Relaxed structures: HgSnN2

Films of HgSnN2 with (11-20) faces were cut to different thicknesses. Each has the bulk's composition, and bare surfaces. Indices refer to the conventional cell of the ordered crystal (R3m). The in-plane lattice was held at the bulk's, and all atoms relaxed.

The (11-20) surface of HgSnN2 (R3m), 3.6 Å film, relaxed in PBEsol (VASP):
8
Lattice="6.2403 0 0 -2.0418 5.8357 0 0 0 14.7848" pbc="T T F"
N 5.043 0.616 6.242
Hg -0.705 2.557 6.662
Sn 3.227 0.127 6.771
N 0.803 3.994 6.925
N 1.824 1.077 7.859
Sn 2.206 3.044 8.014
Hg -1.726 5.475 8.123
N 4.022 3.534 8.543

The (11-20) surface of HgSnN2 (R3m), 5.4 Å film, relaxed in PBEsol (VASP):
12
Lattice="6.2403 0 0 -2.0418 5.8357 0 0 0 16.5695" pbc="T T F"
N 4.944 0.68 6.291
Sn 3.115 0.029 6.634
Hg -0.646 2.612 6.579
N 1.045 3.85 6.647
N 2.006 0.959 8.285
Sn 2.149 3.095 8.285
N 4.096 3.598 8.285
Hg 4.138 5.727 8.285
Sn 3.115 0.029 9.936
N 1.045 3.85 9.923
Hg -0.646 2.612 9.991
N 4.944 0.68 10.279

The (11-20) surface of HgSnN2 (R3m), 7.1 Å film, relaxed in PBEsol (VASP):
16
Lattice="6.2403 0 0 -2.0418 5.8357 0 0 0 18.3543" pbc="T T F"
N 4.985 0.649 6.096
Hg -0.714 2.584 6.597
Sn 3.217 0.013 6.704
N 0.966 3.847 6.812
N 4.091 3.602 8.235
Hg 4.135 5.793 8.219
N 2.109 0.902 8.277
Sn 2.146 3.036 8.284
Sn 3.167 0.118 10.071
N 5.112 0.684 10.119
Hg 5.156 2.875 10.135
N 1.088 3.82 10.077
N 1.987 0.929 11.542
Sn 2.196 2.93 11.65
Hg -1.735 5.502 11.757
N 3.964 3.567 12.259
